Relaxed structures: Y8CP3S4

In Y8CP3S4, one S atom in 8 (site 1 of 2) was replaced by B or Cl. All runs used one cell of 32 atoms, in which the atoms and the lattice relaxed.

B substituting for S (site 1 of 2) in Y8CP3S4 (R-3m), 1 in 8, relaxed in r2SCAN:
{"group": "R-3m", "cell": {"a": 7.842, "c": 38.483}, "sites": [["B", "3b", 0, 0, 0.5], ["C", "6c", 0, 0, 0.2526], ["P", "18h", 0.001, 0.5005, 0.75], ["S", "3a", 0, 0, 0], ["S", "9d", 0, 0.5, 0.5], ["S", "9e", 0, 0.5, 0], ["Y", "6c", 0, 0, 0.1242], ["Y", "6c", 0, 0, 0.3769], ["Y", "18h", 0.0045, 0.5023, 0.1253], ["Y", "18h", 0.0241, 0.5121, 0.3797]]}

B substituting for S (site 1 of 2) in Y8CP3S4 (R-3m), 1 in 8, relaxed in PBEsol:
{"group": "R-3m", "cell": {"a": 7.735, "c": 37.959}, "sites": [["B", "3a", 0, 0, 0], ["C", "6c", 0, 0, 0.2489], ["P", "18h", 0.0009, 0.5004, 0.2501], ["S", "3b", 0, 0, 0.5], ["S", "9d", 0, 0.5, 0.5], ["S", "9e", 0, 0.5, 0], ["Y", "6c", 0, 0, 0.1235], ["Y", "6c", 0, 0, 0.3755], ["Y", "18h", 0.0015, 0.5007, 0.3753], ["Y", "18h", 0.0219, 0.511, 0.8793]]}

B substituting for S (site 1 of 2) in Y8CP3S4 (R-3m), 1 in 8, relaxed in HSE06:
{"group": "R-3m", "cell": {"a": 7.82, "c": 38.353}, "sites": [["B", "3a", 0, 0, 0], ["C", "6c", 0, 0, 0.2472], ["P", "18h", 0.0011, 0.5006, 0.25], ["S", "3b", 0, 0, 0.5], ["S", "9d", 0, 0.5, 0.5], ["S", "9e", 0, 0.5, 0], ["Y", "6c", 0, 0, 0.123], ["Y", "6c", 0, 0, 0.3757], ["Y", "18h", 0.0058, 0.5029, 0.6254], ["Y", "18h", 0.0249, 0.5124, 0.8799]]}

Cl substituting for S (site 1 of 2) in Y8CP3S4 (R-3m), 1 in 8, relaxed in r2SCAN:
{"group": "R-3m", "cell": {"a": 7.849, "c": 38.656}, "sites": [["C", "6c", 0, 0, 0.25], ["Cl", "3a", 0, 0, 0], ["P", "18h", 0.0008, 0.5004, 0.7498], ["S", "3b", 0, 0, 0.5], ["S", "9d", 0, 0.5, 0.5], ["S", "9e", 0, 0.5, 0], ["Y", "6c", 0, 0, 0.1235], ["Y", "6c", 0, 0, 0.3763], ["Y", "18h", 0.0161, 0.508, 0.8778], ["Y", "18h", 0.0321, 0.516, 0.3805]]}

Cl substituting for S (site 1 of 2) in Y8CP3S4 (R-3m), 1 in 8, relaxed in PBEsol:
{"group": "R-3m", "cell": {"a": 7.758, "c": 38.093}, "sites": [["C", "6c", 0, 0, 0.2501], ["Cl", "3b", 0, 0, 0.5], ["P", "18h", 0.0008, 0.5004, 0.2499], ["S", "3a", 0, 0, 0], ["S", "9d", 0, 0.5, 0.5], ["S", "9e", 0, 0.5, 0], ["Y", "6c", 0, 0, 0.124], ["Y", "6c", 0, 0, 0.3761], ["Y", "18h", 0.0161, 0.508, 0.3774], ["Y", "18h", 0.0313, 0.5157, 0.8802]]}

Cl substituting for S (site 1 of 2) in Y8CP3S4 (R-3m), 1 in 8, relaxed in HSE06:
{"group": "R-3m", "cell": {"a": 7.825, "c": 38.511}, "sites": [["C", "6c", 0, 0, 0.25], ["Cl", "3b", 0, 0, 0.5], ["P", "18h", 0.0008, 0.5004, 0.2499], ["S", "3a", 0, 0, 0], ["S", "9d", 0, 0.5, 0.5], ["S", "9e", 0, 0.5, 0], ["Y", "6c", 0, 0, 0.1237], ["Y", "6c", 0, 0, 0.3765], ["Y", "18h", 0.0162, 0.5081, 0.3777], ["Y", "18h", 0.0325, 0.5163, 0.8806]]}
